Relaxed structures: Zr2Si

In Zr2Si, one Zr atom in 16 was replaced by Li, Ni or Zn. All runs used one cell of 24 atoms, in which the atoms and the lattice relaxed.

Li substituting for Zr in Zr2Si (I4/mcm), 1 in 16, relaxed in r2SCAN:
{"group": "Imm2", "cell": {"a": 9.326, "b": 10.613, "c": 9.358}, "sites": [["Li", "2b", 0, 0.5, 0.168], ["Si", "8e", 0.2483, 0.3752, 0.7506], ["Si", "8e", 0.2494, 0.3736, 0.2498], ["Zr", "2a", 0, 0, 0.158], ["Zr", "2a", 0, 0, 0.8389], ["Zr", "2b", 0, 0.5, 0.8423], ["Zr", "4c", 0.1591, 0, 0.4994], ["Zr", "4c", 0.1601, 0.5, 0.5019], ["Zr", "4d", 0, 0.2486, 0.3414], ["Zr", "4d", 0, 0.2511, 0.6547], ["Zr", "8e", 0.1576, 0.2475, 0.9991]]}

Li substituting for Zr in Zr2Si (I4/mcm), 1 in 16, relaxed in PBEsol:
{"group": "Imm2", "cell": {"a": 9.205, "b": 10.549, "c": 9.26}, "sites": [["Li", "2b", 0, 0.5, 0.1698], ["Si", "8e", 0.2481, 0.3752, 0.7503], ["Si", "8e", 0.2493, 0.3739, 0.2499], ["Zr", "2a", 0, 0, 0.1581], ["Zr", "2a", 0, 0, 0.8387], ["Zr", "2b", 0, 0.5, 0.8435], ["Zr", "4c", 0.1592, 0, 0.4991], ["Zr", "4c", 0.1599, 0.5, 0.5014], ["Zr", "4d", 0, 0.2483, 0.3418], ["Zr", "4d", 0, 0.251, 0.6542], ["Zr", "8e", 0.1575, 0.2479, 0.9991]]}

Li substituting for Zr in Zr2Si (I4/mcm), 1 in 16, relaxed in r2SCAN+rVV10:
{"group": "Imm2", "cell": {"a": 9.299, "b": 10.59, "c": 9.338}, "sites": [["Li", "2b", 0, 0.5, 0.1681], ["Si", "8e", 0.2482, 0.3752, 0.7505], ["Si", "8e", 0.2492, 0.3736, 0.2498], ["Zr", "2a", 0, 0, 0.1578], ["Zr", "2a", 0, 0, 0.839], ["Zr", "2b", 0, 0.5, 0.8427], ["Zr", "4c", 0.1593, 0, 0.4994], ["Zr", "4c", 0.16, 0.5, 0.5019], ["Zr", "4d", 0, 0.2486, 0.3417], ["Zr", "4d", 0, 0.251, 0.6543], ["Zr", "8e", 0.1573, 0.2475, 0.9991]]}

Li substituting for Zr in Zr2Si (I4/mcm), 1 in 16, relaxed in HSE06:
{"group": "Imm2", "cell": {"a": 9.322, "b": 10.574, "c": 9.334}, "sites": [["Li", "2b", 0, 0.5, 0.1674], ["Si", "8e", 0.2482, 0.3751, 0.7509], ["Si", "8e", 0.25, 0.1268, 0.7499], ["Zr", "2a", 0, 0, 0.1576], ["Zr", "2a", 0, 0, 0.8391], ["Zr", "2b", 0, 0.5, 0.8415], ["Zr", "4c", 0.1591, 0, 0.4996], ["Zr", "4c", 0.1597, 0.5, 0.5023], ["Zr", "4d", 0, 0.2488, 0.3411], ["Zr", "4d", 0, 0.2511, 0.6544], ["Zr", "8e", 0.1571, 0.2469, 0.9992]]}

Li substituting for Zr in Zr2Si (I4/mcm), 1 in 16, relaxed in HSEsol:
{"group": "Imm2", "cell": {"a": 9.245, "b": 10.515, "c": 9.273}, "sites": [["Li", "2b", 0, 0.5, 0.1678], ["Si", "8e", 0.2481, 0.375, 0.7507], ["Si", "8e", 0.2498, 0.3733, 0.25], ["Zr", "2a", 0, 0, 0.1575], ["Zr", "2a", 0, 0, 0.8392], ["Zr", "2b", 0, 0.5, 0.8418], ["Zr", "4c", 0.1592, 0, 0.4995], ["Zr", "4c", 0.1596, 0.5, 0.5021], ["Zr", "4d", 0, 0.2484, 0.3417], ["Zr", "4d", 0, 0.251, 0.6538], ["Zr", "8e", 0.1567, 0.2471, 0.9992]]}

Ni substituting for Zr in Zr2Si (I4/mcm), 1 in 16, relaxed in r2SCAN:
{"group": "Imm2", "cell": {"a": 9.2, "b": 10.605, "c": 9.321}, "sites": [["Ni", "2b", 0, 0.5, 0.1768], ["Si", "8e", 0.2427, 0.3781, 0.2482], ["Si", "8e", 0.2474, 0.3765, 0.7501], ["Zr", "2a", 0, 0, 0.1565], ["Zr", "2a", 0, 0, 0.8367], ["Zr", "2b", 0, 0.5, 0.8521], ["Zr", "4c", 0.158, 0.5, 0.5013], ["Zr", "4c", 0.1626, 0, 0.4998], ["Zr", "4d", 0, 0.248, 0.6542], ["Zr", "4d", 0, 0.2498, 0.34], ["Zr", "8e", 0.1584, 0.2467, 0.9985]]}

Ni substituting for Zr in Zr2Si (I4/mcm), 1 in 16, relaxed in PBEsol:
{"group": "Imm2", "cell": {"a": 9.087, "b": 10.539, "c": 9.229}, "sites": [["Ni", "2b", 0, 0.5, 0.1789], ["Si", "8e", 0.2424, 0.3779, 0.2482], ["Si", "8e", 0.2472, 0.3762, 0.7496], ["Zr", "2a", 0, 0, 0.1566], ["Zr", "2a", 0, 0, 0.8361], ["Zr", "2b", 0, 0.5, 0.8543], ["Zr", "4c", 0.1575, 0.5, 0.5011], ["Zr", "4c", 0.1625, 0, 0.4993], ["Zr", "4d", 0, 0.2476, 0.654], ["Zr", "4d", 0, 0.2489, 0.3406], ["Zr", "8e", 0.1583, 0.2473, 0.9982]]}

Ni substituting for Zr in Zr2Si (I4/mcm), 1 in 16, relaxed in r2SCAN+rVV10:
{"group": "Imm2", "cell": {"a": 9.175, "b": 10.579, "c": 9.301}, "sites": [["Ni", "2b", 0, 0.5, 0.1762], ["Si", "8e", 0.2426, 0.3781, 0.2482], ["Si", "8e", 0.2474, 0.3764, 0.7501], ["Zr", "2a", 0, 0, 0.1564], ["Zr", "2a", 0, 0, 0.8368], ["Zr", "2b", 0, 0.5, 0.8526], ["Zr", "4c", 0.1579, 0.5, 0.5013], ["Zr", "4c", 0.1626, 0, 0.4998], ["Zr", "4d", 0, 0.2478, 0.6539], ["Zr", "4d", 0, 0.2496, 0.3404], ["Zr", "8e", 0.158, 0.2468, 0.9985]]}

Ni substituting for Zr in Zr2Si (I4/mcm), 1 in 16, relaxed in HSE06:
{"group": "Imm2", "cell": {"a": 9.195, "b": 10.577, "c": 9.297}, "sites": [["Ni", "2b", 0, 0.5, 0.1731], ["Si", "8e", 0.2436, 0.3776, 0.2485], ["Si", "8e", 0.2472, 0.3764, 0.7507], ["Zr", "2a", 0, 0, 0.1563], ["Zr", "2a", 0, 0, 0.8372], ["Zr", "2b", 0, 0.5, 0.8515], ["Zr", "4c", 0.1585, 0.5, 0.5017], ["Zr", "4c", 0.1632, 0, 0.5005], ["Zr", "4d", 0, 0.2482, 0.6534], ["Zr", "4d", 0, 0.2502, 0.3395], ["Zr", "8e", 0.1583, 0.2456, 0.9987]]}

Ni substituting for Zr in Zr2Si (I4/mcm), 1 in 16, relaxed in HSEsol:
{"group": "Imm2", "cell": {"a": 9.114, "b": 10.518, "c": 9.234}, "sites": [["Ni", "2b", 0, 0.5, 0.175], ["Si", "8e", 0.2429, 0.3777, 0.2484], ["Si", "8e", 0.247, 0.3763, 0.7504], ["Zr", "2a", 0, 0, 0.1561], ["Zr", "2a", 0, 0, 0.8369], ["Zr", "2b", 0, 0.5, 0.8525], ["Zr", "4c", 0.1579, 0.5, 0.5017], ["Zr", "4c", 0.1634, 0, 0.5003], ["Zr", "4d", 0, 0.2477, 0.653], ["Zr", "4d", 0, 0.2496, 0.3401], ["Zr", "8e", 0.1577, 0.2458, 0.9986]]}

Zn substituting for Zr in Zr2Si (I4/mcm), 1 in 16, relaxed in r2SCAN:
{"group": "Imm2", "cell": {"a": 9.362, "b": 10.546, "c": 9.335}, "sites": [["Si", "8e", 0.2469, 0.1276, 0.7523], ["Si", "8e", 0.2491, 0.3752, 0.7503], ["Zn", "2b", 0, 0.5, 0.1533], ["Zr", "2a", 0, 0, 0.1585], ["Zr", "2a", 0, 0, 0.841], ["Zr", "2b", 0, 0.5, 0.8412], ["Zr", "4c", 0.1572, 0, 0.4998], ["Zr", "4c", 0.1592, 0.5, 0.5009], ["Zr", "4d", 0, 0.2514, 0.3393], ["Zr", "4d", 0, 0.2517, 0.6554], ["Zr", "8e", 0.1569, 0.2514, 0.0012]]}

Zn substituting for Zr in Zr2Si (I4/mcm), 1 in 16, relaxed in PBEsol:
{"group": "Imm2", "cell": {"a": 9.241, "b": 10.482, "c": 9.241}, "sites": [["Si", "8e", 0.2473, 0.1271, 0.7523], ["Si", "8e", 0.2489, 0.3752, 0.7499], ["Zn", "2b", 0, 0.5, 0.1566], ["Zr", "2a", 0, 0, 0.1584], ["Zr", "2a", 0, 0, 0.8407], ["Zr", "2b", 0, 0.5, 0.842], ["Zr", "4c", 0.1576, 0, 0.4995], ["Zr", "4c", 0.1592, 0.5, 0.5007], ["Zr", "4d", 0, 0.2508, 0.3398], ["Zr", "4d", 0, 0.2515, 0.6548], ["Zr", "8e", 0.1569, 0.2518, 0.001]]}

Zn substituting for Zr in Zr2Si (I4/mcm), 1 in 16, relaxed in r2SCAN+rVV10:
{"group": "Imm2", "cell": {"a": 9.333, "b": 10.522, "c": 9.315}, "sites": [["Si", "8e", 0.2471, 0.1275, 0.7523], ["Si", "8e", 0.2491, 0.3751, 0.7502], ["Zn", "2b", 0, 0.5, 0.1538], ["Zr", "2a", 0, 0, 0.1583], ["Zr", "2a", 0, 0, 0.8411], ["Zr", "2b", 0, 0.5, 0.8414], ["Zr", "4c", 0.1573, 0, 0.4998], ["Zr", "4c", 0.1591, 0.5, 0.5009], ["Zr", "4d", 0, 0.2513, 0.3397], ["Zr", "4d", 0, 0.2517, 0.6551], ["Zr", "8e", 0.1567, 0.2515, 0.0011]]}

Zn substituting for Zr in Zr2Si (I4/mcm), 1 in 16, relaxed in HSE06:
{"group": "Imm2", "cell": {"a": 9.363, "b": 10.51, "c": 9.319}, "sites": [["Si", "8e", 0.2461, 0.1279, 0.7523], ["Si", "8e", 0.2491, 0.375, 0.7506], ["Zn", "2b", 0, 0.5, 0.1521], ["Zr", "2a", 0, 0, 0.1583], ["Zr", "2a", 0, 0, 0.8414], ["Zr", "2b", 0, 0.5, 0.8404], ["Zr", "4c", 0.1565, 0, 0.4998], ["Zr", "4c", 0.1588, 0.5, 0.5012], ["Zr", "4d", 0, 0.2515, 0.3393], ["Zr", "4d", 0, 0.252, 0.6556], ["Zr", "8e", 0.1568, 0.2509, 0.0011]]}

Zn substituting for Zr in Zr2Si (I4/mcm), 1 in 16, relaxed in HSEsol:
{"group": "Imm2", "cell": {"a": 9.284, "b": 10.449, "c": 9.257}, "sites": [["Si", "8e", 0.2466, 0.1277, 0.7523], ["Si", "8e", 0.249, 0.375, 0.7504], ["Zn", "2b", 0, 0.5, 0.1533], ["Zr", "2a", 0, 0, 0.158], ["Zr", "2a", 0, 0, 0.8415], ["Zr", "2b", 0, 0.5, 0.8408], ["Zr", "4c", 0.1567, 0, 0.4997], ["Zr", "4c", 0.1587, 0.5, 0.5011], ["Zr", "4d", 0, 0.2512, 0.3398], ["Zr", "4d", 0, 0.2517, 0.6551], ["Zr", "8e", 0.1564, 0.2511, 0.0011]]}
